Relaxed structures: YSc3In3N7

Shear strain was applied to YSc3In3N7 between [110] and [001]. The strain is the decrease of the right angle between them, in hundredths of a radian. Only the atoms relaxed in the strained cells.

YSc3In3N7 (I4mm), +1.8% shear strain between [110] and [001], relaxed in PBE (VASP):
{"group": "Cm", "cell": {"a": 4.675, "b": 4.674, "c": 16.392, "beta": 97.16}, "sites": [["In", "2a", 0.2136, 0.5, 0.4281], ["In", "2a", 0.2866, 0, 0.5728], ["In", "2a", 0.3595, 0.5, 0.7175], ["N", "2a", 0.0695, 0, 0.141], ["N", "2a", 0.1451, 0.5, 0.2859], ["N", "2a", 0.2135, 0, 0.4274], ["N", "2a", 0.2866, 0.5, 0.5726], ["N", "2a", 0.3593, 0, 0.7175], ["N", "2a", 0.4313, 0.5, 0.8613], ["N", "2a", 0.4951, 0, 0.9933], ["Sc", "2a", 0.1397, 0, 0.2884], ["Sc", "2a", 0.4326, 0, 0.8585], ["Sc", "2a", 0.4983, 0.5, 0.9947], ["Y", "2a", 0.0694, 0.5, 0.141]]}

YSc3In3N7 (I4mm), +3.6% shear strain between [110] and [001], relaxed in PBE (VASP):
{"group": "Cm", "cell": {"a": 4.675, "b": 4.674, "c": 16.352, "beta": 96.15}, "sites": [["In", "2a", 0.213, 0.5, 0.4281], ["In", "2a", 0.2867, 0, 0.5728], ["In", "2a", 0.3602, 0.5, 0.7175], ["N", "2a", 0.0687, 0, 0.141], ["N", "2a", 0.1464, 0.5, 0.2859], ["N", "2a", 0.2131, 0, 0.4273], ["N", "2a", 0.2868, 0.5, 0.5726], ["N", "2a", 0.3599, 0, 0.7175], ["N", "2a", 0.4319, 0.5, 0.8613], ["N", "2a", 0.4934, 0, 0.9933], ["Sc", "2a", 0.1359, 0, 0.2883], ["Sc", "2a", 0.4359, 0, 0.8586], ["Sc", "2a", 0.4994, 0.5, 0.9947], ["Y", "2a", 0.0685, 0.5, 0.141]]}

YSc3In3N7 (I4mm), +5.4% shear strain between [110] and [001], relaxed in PBE (VASP):
{"group": "Cm", "cell": {"a": 4.676, "b": 4.674, "c": 16.314, "beta": 95.13}, "sites": [["In", "2a", 0.2123, 0.5, 0.4281], ["In", "2a", 0.2868, 0, 0.5728], ["In", "2a", 0.3611, 0.5, 0.7175], ["N", "2a", 0.0681, 0, 0.141], ["N", "2a", 0.147, 0.5, 0.2858], ["N", "2a", 0.2125, 0, 0.4272], ["N", "2a", 0.2869, 0.5, 0.5726], ["N", "2a", 0.3606, 0, 0.7176], ["N", "2a", 0.4328, 0.5, 0.8614], ["N", "2a", 0.4919, 0, 0.9934], ["Sc", "2a", 0.0007, 0, 0.9947], ["Sc", "2a", 0.1325, 0, 0.2882], ["Sc", "2a", 0.4393, 0, 0.8586], ["Y", "2a", 0.0675, 0.5, 0.141]]}
